Computed properties of Ga7P3AsSb3 (R3m)

This crystal was built from In7P3AsSb3 (R3m; itself made from InP by substitution) by replacing In by Ga.

Method
The geometry is from r2SCAN (our DFT code, 500 eV cutoff) under symmetry constraints. Single-point runs followed with the hybrid HSE12+SOC (our DFT code).

Computing times, on virtual CPUs of a shared AMD EPYC server
Method | k-points | One run
r2SCAN (our DFT code) | 7×7×7 | 1.9 min on 2 CPUs
MS0 (VASP) | 7×7×7 | not given
HSE12+SOC (our DFT code) | 4×4×4 | 7 min on 16 CPUs
One run is the wall time to compute the 14-atom cell from scratch, at fixed geometry with those k-points, plus any analysis of its bands, orbitals and charges, which differs between methods.

The formation energy's elemental references include orthorhombic P. For the thermal conductivity, force constants were fitted to randomly displaced supercells, with k-meshes of their own, for the phonons' Boltzmann equation with three-phonon, four-phonon and isotope scattering. The crystal is perfect, ordered and at its 0 K volume, and conduction and scattering by electrons are left out. With r2SCAN or PBEsol, half of about 90 measured crystals came within a fifth and nine in ten within a factor of 2, not counting the softest and most anharmonic, for which no value is given. Where a gap was too narrow for Born charges, long-range dipole forces are left out, which in tests changed a value by up to about 10%. A random alloy can conduct several times less than an ordered one, and tens of times less if its masses differ widely. A learned potential lacks long-range dipole forces, and is typically 10 to 25% from DFT. HSE12 is a refit of the screened hybrid HSE06, with more exact exchange.

Structure
The crystal is trigonal, R3m (No. 160, hexagonal axes), with a = 4.087 Å, c = 70.174 Å. Its sites are P 3a (0, 0, 0.9647), 3a (0, 0, 0.2542), 3a (0, 0, 0.6752); As 3a (0, 0, 0.1055); Ga 3a (0, 0, 0.9984), 3a (0, 0, 0.2880), 3a (0, 0, 0.5777), 3a (0, 0, 0.8588), 3a (0, 0, 0.1403), 3a (0, 0, 0.4275), 3a (0, 0, 0.7087); Sb 3a (0, 0, 0.5398), 3a (0, 0, 0.8214), 3a (0, 0, 0.3898).

Stability
At 0 K, r2SCAN finds no imaginary vibration at the zone centre.

Properties
Property | r2SCAN | HSE12+SOC
Band gap (eV) | 0.00 | 0.12
Formation energy (eV/atom) | −0.313 | n/a
Volume per atom (Å³) | 24.17 | n/a
Mean lattice thermal conductivity at 300 K (W/(m K)) | 17.4 | n/a

It has no band gap in r2SCAN.